Magnetic moments of MgCr2O4 (I41/amd)

The starting structure is Materials Project mp-19202.

Method
VASP relaxed the atoms and the lattice in PBE+U, with PBE PAW potentials (O, Mg, Cr_pv), a 520 eV cutoff, Gaussian smearing of 0.05 eV, U = 3.7 eV on Cr d and 5×5×5 k-points along the computed cell's own vectors. r2SCAN was run once at that geometry, with no U, from the same starting spins. Its potential for Cr has the 3p shell in the core. The spins are collinear and spin–orbit coupling is left out, so no moment has an orbital part. An atom's moment is the part within a sphere round it, so the atoms' moments needn't add up to the cell's. In a test, such moments on V to Ni lay typically 0.2 to 0.4 μB from measured ordered moments. In a test, a search of spin orders like the one below ended with antiparallel spins for three in four known antiferromagnets, and with parallel ones for seven in eight ferromagnets.

Computing times, on virtual CPUs of a shared Intel Xeon server
Method | k-points | Work | Runs | Total CPU time
PBE+U (VASP) | 5×5×5 | 1 cell of 14 atoms, relaxed | 8 | 71 min
r2SCAN (VASP) | 5×5×5 | 1 cell of 14 atoms, fixed geometry | 1 | 11 min
A total includes any relaxation, mostly from another method's geometry, and further runs for band edges, spin states, other properties or references, whose cells and meshes can differ.

The relaxed crystal lies within 0.1 Å of the higher symmetry Fd-3m. In a test of crystals so near a higher symmetry, about one in twenty had stopped over 1 meV per atom short of its minimum. The PBE+U formation energy is against the pure elements, each relaxed by the same method but with no U on Cr. It includes the fitted corrections of Wang et al. (2021) that the Materials Project uses: −0.687 eV for each O and −1.999 eV for each Cr. In a test on known compounds, such values lay typically 0.05 eV per atom from measured enthalpies, and over 0.18 in one case of ten. It doesn't show whether the crystal is stable against other compounds.

Structure
The crystal is tetragonal (I41/amd). Its 14-atom cell in POSCAR format:
MgCr2O4
1.0
0 4.2465 4.2465
4.212 0 4.2465
4.212 4.2465 0
O Mg Cr
8 2 4
Direct
0.3842 0.8432 0.3883
0.8658 0.8617 0.4068
0.8617 0.8658 0.8658
0.4068 0.8658 0.8658
0.3883 0.3842 0.3842
0.8432 0.3842 0.3842
0.8658 0.4068 0.8617
0.3842 0.3883 0.8432
0 0 0
0.25 0.25 0.25
0.625 0.625 0.125
0.625 0.125 0.625
0.125 0.625 0.625
0.625 0.625 0.625

Spin moments in μB, in the same order of atoms:
PBE+U: 0.01 0.01 −0.01 −0.01 −0.01 −0.01 0.01 0.01 0.00 0.00 2.93 2.93 −2.93 −2.93
r2SCAN: 0.00 0.00 0.00 0.00 0.00 0.00 0.00 0.00 0.00 0.00 2.86 2.86 −2.86 −2.86

Results
Property | Method and value
Net spin moment of the 14-atom cell | PBE+U gives 0.00 μB, r2SCAN gives 0.00 μB
Formation energy | PBE+U gives −2.634 eV/atom
Volume | PBE+U gives 10.85 Å³ per atom

In PBE+U the state given has antiparallel spins that cancel, and a gap at the computed k-points. Its spins started with sizes of 4 μB on Cr. The crystal was first relaxed from a start with parallel spins, and two other patterns of signs were then tried at that geometry. The lower lay 12 meV per atom of Cr below the first state, so it was relaxed in its turn and is the one given. The first had parallel spins, with a net moment of 12.00 μB for this cell. An order that wasn't tried may lie lower. The relaxation kept the symmetry of the atoms and their starting spins. Any distortions of under 0.02 Å were then averaged out. The crystal started in the space group Fd-3m and ended in I41/amd. That change may belong to this one state at 0 K, and need not be seen in a sample.

Experiment
The measured lattice constant a is 5.892 Å (Ehrenberg et al., 2002; one of 2 reports), while PBE+U gives 6.005 Å. The measured lattice constant c is 8.31503 Å at 6 K (Kemei et al., 2013; one of 2 reports), while PBE+U gives 8.424 Å. The measured ordered moment of Cr is 1.63 μB (Ortega-San-Martín et al., 2008; one of 2 reports; it includes the orbital moment), while PBE+U gives 2.93 μB.